Relaxed structures: Sr2Cr2O5

In Sr2Cr2O5, the spins of the Cr atoms were started parallel, alternating in sign from one plane of Cr to the next, or absent. Indices refer to the conventional cell of the ordered crystal (Pmmm). The atoms, the lattice and the sizes of the moments relaxed in each state.

Sr2Cr2O5 (Pmmm), spins ferromagnetic, relaxed in r2SCAN (VASP) (doubtful: the run may have ended in a false, metastable or unconverged electronic or spin state):
{"group": "Pmmm", "cell": {"a": 3.781, "b": 3.945, "c": 7.673}, "sites": [["Cr", "1f", 0.5, 0.5, 0], ["Cr", "1h", 0.5, 0.5, 0.5], ["O", "1b", 0.5, 0, 0], ["O", "1d", 0.5, 0, 0.5], ["O", "1e", 0, 0.5, 0], ["O", "2t", 0.5, 0.5, 0.2598], ["Sr", "2q", 0, 0, 0.2334]]}

Sr2Cr2O5 (Pmmm), spins ferromagnetic, relaxed in PBEsol (Quantum ESPRESSO):
{"group": "Pmmm", "cell": {"a": 3.772, "b": 3.836, "c": 7.599}, "sites": [["Cr", "1f", 0.5, 0.5, 0], ["Cr", "1h", 0.5, 0.5, 0.5], ["O", "1b", 0.5, 0, 0], ["O", "1d", 0.5, 0, 0.5], ["O", "1e", 0, 0.5, 0], ["O", "2t", 0.5, 0.5, 0.2554], ["Sr", "2q", 0, 0, 0.236]]}

Sr2Cr2O5 (Pmmm), spins ferromagnetic, relaxed in LDA (SIESTA):
{"group": "Pmmm", "cell": {"a": 3.72, "b": 3.79, "c": 7.549}, "sites": [["Cr", "1f", 0.5, 0.5, 0], ["Cr", "1h", 0.5, 0.5, 0.5], ["O", "1b", 0.5, 0, 0], ["O", "1d", 0.5, 0, 0.5], ["O", "1e", 0, 0.5, 0], ["O", "2t", 0.5, 0.5, 0.2547], ["Sr", "2q", 0, 0, 0.2382]]}

Sr2Cr2O5 (Pmmm), spins alternating (001) planes, relaxed in r2SCAN (VASP):
{"group": "Pmmm", "cell": {"a": 3.752, "b": 3.881, "c": 7.877}, "sites": [["Cr", "1f", 0.5, 0.5, 0], ["Cr", "1h", 0.5, 0.5, 0.5], ["O", "1b", 0.5, 0, 0], ["O", "1d", 0.5, 0, 0.5], ["O", "1e", 0, 0.5, 0], ["O", "2t", 0.5, 0.5, 0.2544], ["Sr", "2q", 0, 0, 0.2293]]}

Sr2Cr2O5 (Pmmm), spins alternating (001) planes, relaxed in PBEsol (Quantum ESPRESSO):
{"group": "Pmmm", "cell": {"a": 3.754, "b": 3.793, "c": 7.7}, "sites": [["Cr", "1f", 0.5, 0.5, 0], ["Cr", "1h", 0.5, 0.5, 0.5], ["O", "1b", 0.5, 0, 0], ["O", "1d", 0.5, 0, 0.5], ["O", "1e", 0, 0.5, 0], ["O", "2t", 0.5, 0.5, 0.2534], ["Sr", "2q", 0, 0, 0.2346]]}

Sr2Cr2O5 (Pmmm), spins alternating (001) planes, relaxed in r2SCAN-L (VASP):
{"group": "Pmmm", "cell": {"a": 3.755, "b": 3.883, "c": 7.853}, "sites": [["Cr", "1f", 0.5, 0.5, 0], ["Cr", "1h", 0.5, 0.5, 0.5], ["O", "1b", 0.5, 0, 0], ["O", "1d", 0.5, 0, 0.5], ["O", "1e", 0, 0.5, 0], ["O", "2t", 0.5, 0.5, 0.2543], ["Sr", "2q", 0, 0, 0.2303]]}

Sr2Cr2O5 (Pmmm), spins alternating (001) planes, relaxed in LDA (SIESTA):
{"group": "Pmmm", "cell": {"a": 3.712, "b": 3.761, "c": 7.579}, "sites": [["Cr", "1f", 0.5, 0.5, 0], ["Cr", "1h", 0.5, 0.5, 0.5], ["O", "1b", 0.5, 0, 0], ["O", "1d", 0.5, 0, 0.5], ["O", "1e", 0, 0.5, 0], ["O", "2t", 0.5, 0.5, 0.2536], ["Sr", "2q", 0, 0, 0.2383]]}

Sr2Cr2O5 (Pmmm), no spin, relaxed in r2SCAN (VASP):
{"group": "Pmmm", "cell": {"a": 3.796, "b": 3.803, "c": 7.597}, "sites": [["Cr", "1f", 0.5, 0.5, 0], ["Cr", "1h", 0.5, 0.5, 0.5], ["O", "1b", 0.5, 0, 0], ["O", "1d", 0.5, 0, 0.5], ["O", "1e", 0, 0.5, 0], ["O", "2t", 0.5, 0.5, 0.2619], ["Sr", "2q", 0, 0, 0.24]]}

Sr2Cr2O5 (Pmmm), no spin, relaxed in PBEsol (Quantum ESPRESSO):
{"group": "Pmmm", "cell": {"a": 3.765, "b": 3.766, "c": 7.503}, "sites": [["Cr", "1f", 0.5, 0.5, 0], ["Cr", "1h", 0.5, 0.5, 0.5], ["O", "1b", 0.5, 0, 0], ["O", "1d", 0.5, 0, 0.5], ["O", "1e", 0, 0.5, 0], ["O", "2t", 0.5, 0.5, 0.2584], ["Sr", "2q", 0, 0, 0.2406]]}

Sr2Cr2O5 (Pmmm), no spin, relaxed in r2SCAN-L (VASP):
{"group": "Pmmm", "cell": {"a": 3.795, "b": 3.807, "c": 7.599}, "sites": [["Cr", "1f", 0.5, 0.5, 0], ["Cr", "1h", 0.5, 0.5, 0.5], ["O", "1b", 0.5, 0, 0], ["O", "1d", 0.5, 0, 0.5], ["O", "1e", 0, 0.5, 0], ["O", "2t", 0.5, 0.5, 0.2608], ["Sr", "2q", 0, 0, 0.2402]]}

Sr2Cr2O5 (Pmmm), no spin, relaxed in LDA (SIESTA):
{"group": "Pmmm", "cell": {"a": 3.725, "b": 3.737, "c": 7.455}, "sites": [["Cr", "1f", 0.5, 0.5, 0], ["Cr", "1h", 0.5, 0.5, 0.5], ["O", "1b", 0.5, 0, 0], ["O", "1d", 0.5, 0, 0.5], ["O", "1e", 0, 0.5, 0], ["O", "2t", 0.5, 0.5, 0.2576], ["Sr", "2q", 0, 0, 0.2419]]}
